NaLi5 (P-62m)

This crystal was modelled from Na (P63/mmc) by replacing 83.3% of the Na by Li in an ordered pattern.

VASP relaxed the cell in PBEsol, with PBE PAW potentials (Li_sv, Na_pv), a 520 eV cutoff, Gaussian smearing of 0.1 eV. A copy was also relaxed with r2SCAN (GPAW).

Computing times, on virtual CPUs of a shared server
Method | k-points | One run
PBEsol (VASP) | 7×7×7 | not given
r2SCAN (GPAW) | 7×7×7 | 64 s on 2 CPUs
One run is the wall time to compute the 6-atom cell from scratch, at fixed geometry with those k-points, plus any analysis of its bands, orbitals and charges, which differs between methods.

PBEsol: This metal's shear constants change too much with the k-mesh or smearing to give. The plasma energy is the unscreened one, from the bands' slopes on the Fermi surface, which was sampled on a fine grid of its own, and not on the k-mesh. It is not the plasmon's energy, which is shifted by transitions between bands. Among metals that have been measured, Drude fits to optical data mostly come within 10% of such values for simple and noble metals. They are up to about 40% lower for transition metals and their compounds, and lower still for strongly correlated ones. The mean over directions is a root mean square. The product ρλ of resistivity and mean free path follows from the Fermi surface alone, which was sampled on a fine grid of its own, and not on the k-mesh. It assumes one mean free path λ for all electrons, and gives neither ρ nor λ by itself. The smaller it is, the less resistivity a thin film's or wire's surfaces add. As a guide to real films it is rough: among metals that have been measured, fits to resistivity against thickness match it for some, and are larger for most, at times tenfold. The mean over directions is a harmonic one.

Hexagonal, P-62m (No. 189), with a = 5.537 Å, c = 5.149 Å
Li 3f (0, 0.3528, 0), 2d (1/3, 2/3, 1/2)
Na 1b (0, 0, 1/2)

Property | Method and value
Volume per atom (Å³) | PBEsol gives 22.79, r2SCAN gives 23.92
Drude plasma energy (mean over directions), in eV | PBEsol gives 5.88
Resistivity times mean free path, ρλ (mean over directions), in 10⁻¹⁶ Ω m² | PBEsol gives 11.2
Bulk modulus (GPa) | PBEsol gives 12

It has no band gap in PBEsol, and the states at the Fermi level are mainly Li p and Li s.

At 0 K, PBEsol finds no imaginary vibration at the zone centre. Its PBEsol energy of mixing from Na and Li in the P63/mmc structure is +31 meV/atom.